Relaxed structures: Sc3AlN4

A uniaxial stress strained Sc3AlN4 along [110]. Positive strain is tensile. Indices refer to the conventional cell of the ordered crystal (P4/mmm). On the cubic axes of the simpler crystal in which Al and Sc aren't told apart, [110] is of the type <100>. The atoms and the rest of the lattice relaxed, so that the only stress is the imposed one.

Sc3AlN4 (P4/mmm), relaxed in BLYP (VASP):
{"group": "P4/mmm", "cell": {"a": 3.176, "c": 8.868}, "sites": [["Al", "1c", 0.5, 0.5, 0], ["N", "1a", 0, 0, 0], ["N", "1b", 0, 0, 0.5], ["N", "2h", 0.5, 0.5, 0.2356], ["Sc", "1d", 0.5, 0.5, 0.5], ["Sc", "2g", 0, 0, 0.2402]]}

Sc3AlN4 (P4/mmm), relaxed in PBE (SIESTA):
{"group": "P4/mmm", "cell": {"a": 3.145, "c": 8.811}, "sites": [["Al", "1c", 0.5, 0.5, 0], ["N", "1a", 0, 0, 0], ["N", "1b", 0, 0, 0.5], ["N", "2h", 0.5, 0.5, 0.2379], ["Sc", "1d", 0.5, 0.5, 0.5], ["Sc", "2g", 0, 0, 0.2413]]}

Sc3AlN4 (P4/mmm), -2.4% uniaxial strain along [110], relaxed in PBEsol (Quantum ESPRESSO):
{"group": "Cmmm", "cell": {"a": 4.295, "b": 4.422, "c": 8.769}, "sites": [["Al", "2b", 0, 0.5, 0], ["N", "2a", 0, 0, 0], ["N", "2d", 0, 0, 0.5], ["N", "4l", 0, 0.5, 0.2385], ["Sc", "2c", 0, 0.5, 0.5], ["Sc", "4k", 0, 0, 0.2419]]}

Sc3AlN4 (P4/mmm), -1.2% uniaxial strain along [110], relaxed in PBEsol (Quantum ESPRESSO):
{"group": "Cmmm", "cell": {"a": 4.347, "b": 4.411, "c": 8.742}, "sites": [["Al", "2b", 0, 0.5, 0], ["N", "2a", 0, 0, 0], ["N", "2d", 0, 0, 0.5], ["N", "4l", 0, 0.5, 0.2383], ["Sc", "2c", 0, 0.5, 0.5], ["Sc", "4k", 0, 0, 0.2418]]}

Sc3AlN4 (P4/mmm), +1.2% uniaxial strain along [110], relaxed in PBEsol (Quantum ESPRESSO):
{"group": "Cmmm", "cell": {"a": 4.39, "b": 4.453, "c": 8.694}, "sites": [["Al", "2b", 0, 0.5, 0], ["N", "2a", 0, 0, 0], ["N", "2d", 0, 0, 0.5], ["N", "4l", 0, 0.5, 0.238], ["Sc", "2c", 0, 0.5, 0.5], ["Sc", "4k", 0, 0, 0.2418]]}

Sc3AlN4 (P4/mmm), +2.4% uniaxial strain along [110], relaxed in PBEsol (Quantum ESPRESSO):
{"group": "Cmmm", "cell": {"a": 4.381, "b": 4.506, "c": 8.671}, "sites": [["Al", "2b", 0, 0.5, 0], ["N", "2a", 0, 0, 0], ["N", "2d", 0, 0, 0.5], ["N", "4l", 0, 0.5, 0.2378], ["Sc", "2c", 0, 0.5, 0.5], ["Sc", "4k", 0, 0, 0.2418]]}

Sc3AlN4 (P4/mmm), +2.4% uniaxial strain along [110], relaxed in BLYP (VASP):
{"group": "Cmmm", "cell": {"a": 4.469, "b": 4.6, "c": 8.814}, "sites": [["Al", "2b", 0, 0.5, 0], ["N", "2a", 0, 0, 0], ["N", "2d", 0, 0, 0.5], ["N", "4l", 0, 0.5, 0.2354], ["Sc", "2c", 0, 0.5, 0.5], ["Sc", "4k", 0, 0, 0.2403]]}

Sc3AlN4 (P4/mmm), +2.4% uniaxial strain along [110], relaxed in PBE (SIESTA):
{"group": "Cmmm", "cell": {"a": 4.428, "b": 4.554, "c": 8.764}, "sites": [["Al", "2b", 0, 0.5, 0], ["N", "2a", 0, 0, 0], ["N", "2d", 0, 0, 0.5], ["N", "4l", 0, 0.5, 0.2376], ["Sc", "2c", 0, 0.5, 0.5], ["Sc", "4k", 0, 0, 0.2414]]}

Sc3AlN4 (P4/mmm), +2.4% uniaxial strain along [110], other dimensions held, relaxed in PBEsol (Quantum ESPRESSO):
{"group": "Cmmm", "cell": {"a": 4.4, "b": 4.506, "c": 8.718}, "sites": [["Al", "2b", 0, 0.5, 0], ["N", "2a", 0, 0, 0], ["N", "2d", 0, 0, 0.5], ["N", "4l", 0, 0.5, 0.2377], ["Sc", "2c", 0, 0.5, 0.5], ["Sc", "4k", 0, 0, 0.2415]]}
